Relaxed structures: Ba2P7Br

One point defect at a time was put into Ba2P7Br: P vacancy (site 3 of 5); P vacancy (site 5 of 5); P interstitial. The perfect cell has 40 atoms. Its lattice was held, and the atoms relaxed.

A neutral P vacancy (site 3 of 5) in Ba2P7Br (P21/m), 40-atom cell, spin-polarized, relaxed in r2SCAN:
39
Lattice="-6.3599 6.9365 -0.0058 -6.3599 -6.9365 -0.0058 5.1477 0 11.9286" pbc="T T T"
Ba -8.254 -1.828 0.52
Ba -1.894 -1.64 0.525
Br -7.635 1.734 0.998
Br -7.326 -5.202 1.058
P -4.217 -3.394 2.32
P -10.577 -0.074 2.314
P -4.261 -0.045 2.308
P -4.261 3.514 2.308
P -5.583 -1.738 2.656
P -5.583 5.206 2.656
P -2.655 -2.849 3.676
P -9.015 -0.619 3.67
P -2.695 -0.51 3.69
P -2.695 3.978 3.69
Ba -6.408 1.734 4.079
Ba 0.076 1.734 4.249
P -5.779 -1.744 4.837
P -5.779 5.212 4.837
P -3.679 -1.708 5.295
P -3.679 5.176 5.295
P -3.633 -5.202 6.475
P -3.938 1.734 6.575
P -7.967 1.734 6.822
P -1.839 1.734 7.06
Ba -1.343 -2.055 7.736
Ba -7.703 -1.413 7.73
P -4.721 -4.09 8.248
P -4.935 0.575 8.212
P -4.935 2.893 8.212
P 1.639 0.621 8.254
P -2.029 1.734 9.218
P -3.365 0.033 9.569
P -3.365 3.436 9.569
P -3.303 -4.114 9.896
P 3.056 0.646 9.902
Br -0.145 -1.719 10.857
Br -0.145 5.187 10.857
Ba -5.64 1.734 11.42
Ba 0.398 1.734 11.459

A neutral P vacancy (site 3 of 5) in Ba2P7Br (P21/m), 40-atom cell, spin-polarized, relaxed in PBEsol:
39
Lattice="-6.2209 6.8028 -0.003 -6.2209 -6.8028 -0.003 5.03 0 11.7303" pbc="T T T"
Ba -8.098 -1.772 0.514
Ba -1.878 -1.629 0.517
Br -7.225 -5.102 1.041
Br -7.494 1.701 0.974
P -4.146 -3.368 2.261
P -10.367 -0.034 2.258
P -4.162 -0.018 2.267
P -4.162 3.419 2.267
P -5.5 -1.701 2.596
P -5.5 5.102 2.596
P -2.589 -2.842 3.639
P -8.81 -0.56 3.636
P -2.607 -0.496 3.661
P -2.607 3.897 3.661
Ba -6.278 1.701 4.019
Ba 0.068 1.701 4.18
P -5.723 -1.709 4.772
P 0.498 -1.692 4.775
P -3.625 -1.693 5.252
P -3.625 5.095 5.252
P -3.502 -5.102 6.328
P -3.812 1.701 6.409
P -7.707 1.701 6.794
P -1.722 1.701 6.948
Ba -1.319 -1.998 7.62
Ba -7.54 -1.403 7.617
P -4.847 0.541 8.029
P -4.847 2.86 8.029
P -4.622 -3.987 8.09
P 1.599 0.586 8.093
P -1.959 1.701 9.099
P -3.305 0.007 9.427
P -3.305 3.395 9.427
P -3.198 -4.011 9.741
P 3.023 0.61 9.744
Br -0.118 -1.68 10.685
Br -0.118 5.082 10.685
Ba -5.577 1.701 11.176
Ba 0.422 1.701 11.28

A neutral P vacancy (site 5 of 5) in Ba2P7Br (P21/m), 40-atom cell, spin-polarized, relaxed in r2SCAN:
39
Lattice="-6.3599 6.9365 -0.0058 -6.3599 -6.9365 -0.0058 5.1477 0 11.9286" pbc="T T T"
Ba -8.228 -1.713 0.522
Ba -1.877 -1.796 0.569
Br -7.412 -5.209 1.04
Br -7.499 1.843 0.988
P -4.176 -0.149 2.322
P -10.577 0.055 2.328
P -4.228 3.609 2.322
P -5.75 -1.541 2.706
P -5.563 5.299 2.687
P -8.993 -0.481 3.673
P -2.647 4.122 3.679
P -2.501 -2.838 3.808
P -2.603 -0.63 3.796
Ba -6.331 1.702 4.154
Ba 0.004 1.84 4.2
P -5.798 -1.721 4.845
P -5.72 5.259 4.864
P -3.662 -1.822 5.329
P -3.622 5.299 5.306
P -3.943 -5.238 6.615
P -3.882 1.722 6.566
P -1.841 -5.248 7.082
P -1.79 1.735 7.064
Ba -1.247 -1.808 7.627
Ba -7.595 -1.743 7.722
P -4.929 -4.057 8.232
P -4.876 0.514 8.16
P 1.412 0.538 8.243
P -4.904 2.867 8.18
P -2.001 1.724 9.24
P -2.045 -5.245 9.257
P -3.315 0.016 9.54
P -3.36 -3.545 9.595
P 2.974 0.016 9.612
P -3.366 3.383 9.576
Br -0.163 5.22 10.905
Br -0.096 -1.887 10.968
Ba -5.735 1.646 11.265
Ba 0.663 1.724 11.426

A neutral P vacancy (site 5 of 5) in Ba2P7Br (P21/m), 40-atom cell, spin-polarized, relaxed in PBEsol:
39
Lattice="-6.2209 6.8028 -0.003 -6.2209 -6.8028 -0.003 5.03 0 11.7303" pbc="T T T"
Ba -8.067 -1.7 0.509
Ba -1.857 -1.765 0.581
Br -7.284 -5.155 1.007
Br -7.382 1.807 0.982
P -4.092 -0.13 2.262
P -10.358 0.053 2.255
P -4.142 3.479 2.268
P -5.616 -1.59 2.624
P -5.479 5.168 2.639
P -8.754 -0.467 3.59
P -2.551 4.002 3.617
P -2.557 -0.465 3.826
P -2.34 -2.653 3.951
Ba -6.191 1.617 4.073
Ba 0.021 1.83 4.111
P -5.769 -1.656 4.768
P -5.629 5.136 4.813
P -3.516 5.198 5.239
P -3.66 -1.645 5.357
P -3.79 1.714 6.423
P -3.844 -5.165 6.451
P -7.968 1.634 6.938
P -1.699 1.709 6.936
Ba -1.224 -1.787 7.462
Ba -7.42 -1.724 7.607
P -4.802 0.489 7.998
P -4.828 2.848 8.039
P -4.853 -3.973 8.056
P 1.347 0.484 8.071
P -1.978 -5.157 9.111
P -1.934 1.687 9.107
P -3.293 -3.455 9.431
P -3.246 -0.026 9.382
P -3.293 3.349 9.449
P 2.902 -0.032 9.455
Br -0.153 5.101 10.738
Br -0.085 -1.845 10.787
Ba -5.595 1.606 11.071
Ba 0.65 1.676 11.215

A neutral P interstitial in Ba2P7Br (P21/m), 40-atom cell, relaxed in r2SCAN:
41
Lattice="-6.3599 6.9365 -0.0058 -6.3599 -6.9365 -0.0058 5.1477 0 11.9286" pbc="T T T"
Ba -1.834 -1.734 0.509
Ba -8.262 -1.734 0.583
Br -7.458 -5.149 1.004
Br -7.458 1.681 1.004
P -4.224 -3.411 2.266
P -4.224 -0.057 2.266
P -10.542 -0.039 2.334
P -4.182 3.507 2.34
P -5.509 5.202 2.637
P -5.542 -1.734 2.688
P -2.589 -2.914 3.546
P -2.589 -0.554 3.546
P -8.994 -0.567 3.722
P -2.634 4.035 3.728
Ba -6.338 1.718 4.158
Ba 0.022 1.75 4.164
P -5.727 5.202 4.8
P -5.597 -1.734 4.871
P -3.457 -1.734 5.207
P -3.64 5.202 5.341
P -3.989 -5.277 6.605
P -3.989 1.809 6.605
P -1.885 -5.041 7.032
P -1.885 1.572 7.032
Ba -0.993 -1.734 7.569
Ba -7.423 -1.734 7.778
P -5.14 -4.261 8.219
P 1.543 0.402 8.242
P -5.14 0.792 8.219
P -4.817 3.066 8.237
P -3.976 -1.734 8.368
P -2.019 -5.05 9.194
P -2.019 1.582 9.194
P -3.613 -3.539 9.637
P -3.613 0.07 9.637
P 3.17 0.088 9.627
P -3.19 3.38 9.621
Br -0.212 -1.734 10.854
Br -0.155 5.202 11.007
Ba 0.576 1.632 11.41
Ba -5.784 1.836 11.404

A neutral P interstitial in Ba2P7Br (P21/m), 40-atom cell, relaxed in PBEsol:
41
Lattice="-6.2209 6.8028 -0.003 -6.2209 -6.8028 -0.003 5.03 0 11.7303" pbc="T T T"
Ba -1.808 -1.701 0.509
Ba -8.072 -1.701 0.588
Br -7.316 -5.042 0.986
Br -7.316 1.64 0.986
P -4.127 -3.378 2.228
P -4.127 -0.024 2.228
P -10.312 -0.006 2.286
P -4.091 3.407 2.289
P -5.419 5.102 2.565
P -5.442 -1.701 2.662
P -2.481 -2.883 3.497
P -2.481 -0.518 3.497
P -8.78 -0.533 3.695
P -2.559 3.934 3.698
Ba -6.204 1.685 4.097
Ba 0.017 1.717 4.1
P -5.681 5.102 4.723
P -5.483 -1.701 4.843
P -3.338 -1.701 5.166
P -3.6 5.102 5.296
P -3.909 -5.178 6.463
P -3.909 1.777 6.463
P -1.792 -4.947 6.88
P -1.792 1.545 6.88
Ba -1.004 -1.701 7.476
Ba -7.3 -1.701 7.641
P -5.094 -4.184 8.068
P 1.482 0.365 8.091
P -5.094 0.783 8.068
P -4.739 3.037 8.088
P -3.972 -1.701 8.159
P -1.936 -4.932 9.04
P -1.936 1.531 9.04
P -3.534 -3.439 9.485
P -3.534 0.038 9.485
P 3.105 0.085 9.504
P -3.116 3.316 9.501
Br -0.147 -1.701 10.693
Br -0.133 5.102 10.816
Ba 0.576 1.612 11.223
Ba -5.644 1.789 11.22
